Computed properties of Sr3PbO4 (I4mm)

This crystal was built from PbO (P4/nmm) by replacing 75% of the Pb by Sr in an ordered pattern.

Method
Our DFT code relaxed the cell in r2SCAN+rVV10, with our DFT code's soft PAW datasets, plane waves to 500 eV, Gaussian smearing of 0.02 eV. That geometry also served for the hybrid HSE06 (VASP). A copy was also relaxed with rVV10 (our DFT code).

Computing times, on virtual CPUs of a shared Intel Xeon server
Method | k-points | One run
r2SCAN+rVV10 (our DFT code) | 5×5×5 | 55 s on 1 CPU
r2SCAN+rVV10 (VASP) | 5×5×5 | not given
rVV10 (our DFT code) | 5×5×5 | 35 s on 1 CPU
SCAN (VASP) | 5×5×5 | not given
HSE06 (VASP) | 3×3×3 | not given
RPA@r2SCAN (VASP) | n/a | not given
One run is the wall time to compute the 8-atom cell from scratch, at fixed geometry with those k-points, plus any analysis of its bands, orbitals and charges, which differs between methods. Semilocal runs correct the energies, forces and stresses of HSE06 (VASP) for a coarse k-mesh, and a single run's time leaves them out. The RPA's time for a cell covers about twenty starts of its program, on the primitive cell and several k-meshes, which count as one run.

The cell's proportions changed by 51% as it relaxed. A machine-learned potential finds that this structure, once disturbed, distorts and gains at least 176 meV per atom. Spin-orbit coupling is left out of the properties listed below, though the crystal holds Pb. The HSE06 k-mesh is coarse, which can put its gap about 0.05 eV off.

Structure
The crystal is tetragonal (I4mm). Its primitive cell in POSCAR format:
Sr3PbO4
1.0
-4.3852 4.3852 0
-4.3852 -4.3852 0
4.3852 0 3.5141
O Sr Pb
4 3 1
Direct
0.0005 0.9812 0.9817
0.4812 0.5005 0.9817
0.0005 0.5005 0.9817
0.4812 0.9812 0.9817
0.9041 0.9041 0.3081
0.4041 0.4041 0.3081
0.6224 0.1224 0.7447
0.1061 0.6061 0.7123

Sr has 4 O at 2.42 to 2.48 Å; Pb has 4 O at 2.31 Å.

Properties
Property | r2SCAN+rVV10 | HSE06 | rVV10
Band gap (eV) | 2.62 | 3.10 | 2.24
Formation energy (eV/atom) | −2.405 | n/a | −2.339
Volume per atom (Å³) | 16.89 | n/a | 17.96
Harmonic-mean electron mass (m_e) | 0.707 | 0.649 | 0.841
Harmonic-mean hole mass (m_e) | 0.43 | 0.39 | 0.48

In r2SCAN+rVV10 the gap is indirect; the valence edge is mainly O p and Pb s.

Stability
At 0 K, r2SCAN+rVV10 finds no imaginary vibration at the zone centre, though rVV10 finds it unstable against strain. The RPA's numerical error is about 5 meV per atom in a crystal with a clear gap and 15 in one without, or at times three times that, so it doesn't resolve smaller differences. In RPA@r2SCAN (VASP), at the r2SCAN+rVV10 geometry, this crystal's formation energy from the elements is −2.362 eV/atom.